Relaxed structures: Ga5N2As2Sb

In Ga5N2As2Sb, every Ga atom was replaced by Al or In. Each began in the structure of Ga5N2As2Sb, and the atoms and the lattice relaxed within its symmetry.

Ga5N2As2Sb (R3m), relaxed in PBEsol (our DFT code):
{"group": "R3m", "cell": {"a": 3.732, "c": 46.847}, "sites": [["As", "3a", 0, 0, 0.0585], ["As", "3a", 0, 0, 0.6531], ["Ga", "3a", 0, 0, 0.0072], ["Ga", "3a", 0, 0, 0.1828], ["Ga", "3a", 0, 0, 0.413], ["Ga", "3a", 0, 0, 0.602], ["Ga", "3a", 0, 0, 0.7985], ["N", "3a", 0, 0, 0.4544], ["N", "3a", 0, 0, 0.84], ["Sb", "3a", 0, 0, 0.2405]]}

Ga5N2As2Sb (R3m), relaxed in vdW-DF-cx (SIESTA):
{"group": "R3m", "cell": {"a": 3.793, "c": 47.354}, "sites": [["As", "3a", 0, 0, 0.3469], ["As", "3a", 0, 0, 0.9413], ["Ga", "3a", 0, 0, 0.2015], ["Ga", "3a", 0, 0, 0.3982], ["Ga", "3a", 0, 0, 0.587], ["Ga", "3a", 0, 0, 0.8172], ["Ga", "3a", 0, 0, 0.9928], ["N", "3a", 0, 0, 0.1599], ["N", "3a", 0, 0, 0.5455], ["Sb", "3a", 0, 0, 0.7595]]}

Al5N2As2Sb (R3m), relaxed in PBEsol (our DFT code):
{"group": "R3m", "cell": {"a": 3.652, "c": 47.082}, "sites": [["Al", "3a", 0, 0, 0.2014], ["Al", "3a", 0, 0, 0.3979], ["Al", "3a", 0, 0, 0.5847], ["Al", "3a", 0, 0, 0.8192], ["Al", "3a", 0, 0, 0.9915], ["As", "3a", 0, 0, 0.3471], ["As", "3a", 0, 0, 0.9405], ["N", "3a", 0, 0, 0.1612], ["N", "3a", 0, 0, 0.5445], ["Sb", "3a", 0, 0, 0.762]]}

Al5N2As2Sb (R3m), relaxed in vdW-DF-cx (SIESTA):
{"group": "R3m", "cell": {"a": 3.712, "c": 47.189}, "sites": [["Al", "3a", 0, 0, 0.0081], ["Al", "3a", 0, 0, 0.1812], ["Al", "3a", 0, 0, 0.415], ["Al", "3a", 0, 0, 0.6015], ["Al", "3a", 0, 0, 0.7987], ["As", "3a", 0, 0, 0.0596], ["As", "3a", 0, 0, 0.6529], ["N", "3a", 0, 0, 0.4555], ["N", "3a", 0, 0, 0.8391], ["Sb", "3a", 0, 0, 0.2385]]}

In5N2As2Sb (R3m), relaxed in PBEsol (our DFT code):
{"group": "R3m", "cell": {"a": 4.0, "c": 51.04}, "sites": [["As", "3a", 0, 0, 0.0579], ["As", "3a", 0, 0, 0.6525], ["In", "3a", 0, 0, 0.0073], ["In", "3a", 0, 0, 0.1831], ["In", "3a", 0, 0, 0.4129], ["In", "3a", 0, 0, 0.602], ["In", "3a", 0, 0, 0.7983], ["N", "3a", 0, 0, 0.4551], ["N", "3a", 0, 0, 0.8409], ["Sb", "3a", 0, 0, 0.24]]}

In5N2As2Sb (R3m), relaxed in vdW-DF-cx (SIESTA):
{"group": "R3m", "cell": {"a": 4.058, "c": 51.496}, "sites": [["As", "3a", 0, 0, 0.3474], ["As", "3a", 0, 0, 0.942], ["In", "3a", 0, 0, 0.2018], ["In", "3a", 0, 0, 0.3981], ["In", "3a", 0, 0, 0.5873], ["In", "3a", 0, 0, 0.8169], ["In", "3a", 0, 0, 0.9928], ["N", "3a", 0, 0, 0.159], ["N", "3a", 0, 0, 0.5449], ["Sb", "3a", 0, 0, 0.7599]]}

Al5N2As2Sb (R3m), held on the lattice of Ga5N2As2Sb, relaxed in r2SCAN (our DFT code):
{"group": "R3m", "cell": {"a": 3.749, "c": 46.744}, "sites": [["Al", "3a", 0, 0, 0.2011], ["Al", "3a", 0, 0, 0.3986], ["Al", "3a", 0, 0, 0.5856], ["Al", "3a", 0, 0, 0.818], ["Al", "3a", 0, 0, 0.9924], ["As", "3a", 0, 0, 0.3468], ["As", "3a", 0, 0, 0.9405], ["N", "3a", 0, 0, 0.1611], ["N", "3a", 0, 0, 0.5453], ["Sb", "3a", 0, 0, 0.7605]]}

Al5N2As2Sb (R3m), held on the lattice of Ga5N2As2Sb, relaxed in PBEsol (our DFT code):
{"group": "R3m", "cell": {"a": 3.733, "c": 46.81}, "sites": [["Al", "3a", 0, 0, 0.2013], ["Al", "3a", 0, 0, 0.3986], ["Al", "3a", 0, 0, 0.5851], ["Al", "3a", 0, 0, 0.8187], ["Al", "3a", 0, 0, 0.9921], ["As", "3a", 0, 0, 0.3469], ["As", "3a", 0, 0, 0.9403], ["N", "3a", 0, 0, 0.161], ["N", "3a", 0, 0, 0.5447], ["Sb", "3a", 0, 0, 0.7611]]}

Al5N2As2Sb (R3m), held on the lattice of Ga5N2As2Sb, relaxed in vdW-DF-cx (SIESTA):
{"group": "R3m", "cell": {"a": 3.793, "c": 47.327}, "sites": [["Al", "3a", 0, 0, 0.0076], ["Al", "3a", 0, 0, 0.1817], ["Al", "3a", 0, 0, 0.4145], ["Al", "3a", 0, 0, 0.6012], ["Al", "3a", 0, 0, 0.7987], ["As", "3a", 0, 0, 0.0597], ["As", "3a", 0, 0, 0.6531], ["N", "3a", 0, 0, 0.455], ["N", "3a", 0, 0, 0.8391], ["Sb", "3a", 0, 0, 0.2393]]}
